Computed properties of Ag2SnAsS4 (P1)

This crystal was modelled from Ag2SnAsSe4 (P1) by replacing Se by S.

Structure relaxed by r2SCAN in the program VASP. Also run on that structure: the hybrid HSE06 (VASP). Relaxed separately: PBEsol (VASP) and the machine-learned potential PET-OMAD-S.

Computing times, on virtual CPUs of a shared Intel Xeon server
Method | k-points | One run
r2SCAN (VASP) | 10×6×5 | not given
r2SCAN (GPAW) | 10×6×5 | 6.7 min on 8 CPUs
PBEsol (VASP) | 10×6×5 | not given
MS1 (VASP) | 10×6×5 | not given
r2SCAN+rVV10 (VASP) | 10×6×5 | not given
HSE06 (VASP) | 10×6×6 | not given
PET-OMAD-S | n/a | under 1 s on 1 CPU
One run is the wall time to compute the 8-atom cell from scratch, at fixed geometry with those k-points, plus any analysis of its bands, orbitals and charges, which differs between methods. HSE06 (VASP) takes its exact exchange from every second k-point along each axis.

A machine-learned potential finds that this structure, once disturbed, distorts and gains at least 7 meV per atom. The formation energy's elemental references include the S8 molecule. HSE06 tends to make a metal's bands too wide and its moments too large, so a GGA is often nearer to measurement. The density of states is a broadened average over interpolated bands, and can be 20% or more from the value at the Fermi level itself.

The crystal is triclinic (P1). Its primitive cell in extended XYZ format, in Å:
8
Lattice="4.0352 -0.0718 0.0239 1.8858 6.2463 -0.0799 0.1336 0.9517 6.6607" pbc="T T T"
As 2.27 0.487 3.45
S 1.57 5.218 2.428
S 1.616 1.895 0.576
S 4.214 5.826 5.472
S 3.698 2.228 3.888
Ag 1.988 6.182 -0.056
Ag 2.041 3.98 4.911
Sn 3.823 3.312 1.529

At 0 K, PET-OMAD-S finds no imaginary vibration in a supercell of 64 atoms.

Formation energy (eV/atom): r2SCAN gives −0.204, PBEsol gives −0.186, PET-OMAD-S gives −0.192
Volume per atom (Å³): r2SCAN gives 21.14, PBEsol gives 19.48, PET-OMAD-S gives 19.44
Bulk modulus (GPa): PET-OMAD-S gives 52
Density of states within 0.4 eV of E_F (states/eV per atom): r2SCAN gives 0.37, HSE06 gives 0.30, PBEsol gives 0.37

It has no band gap in r2SCAN. It has none in HSE06 either.